Relaxed structures: V2O3

In V2O3, every O atom was replaced by S or Se. Each began in the structure of V2O3, and the atoms and the lattice relaxed within its symmetry.

V2O3 (R-3c), spin-polarized, relaxed in HSE12s:
{"group": "R-3c", "cell": {"a": 5.033, "c": 13.745}, "sites": [["O", "18e", 0, 0.3026, 0.25], ["V", "12c", 0, 0, 0.1486]]}

V2S3 (R-3c), relaxed in HSE06:
{"group": "R-3c", "cell": {"a": 5.575, "c": 16.717}, "sites": [["S", "18e", 0, 0.3409, 0.25], ["V", "12c", 0, 0, 0.1659]]}
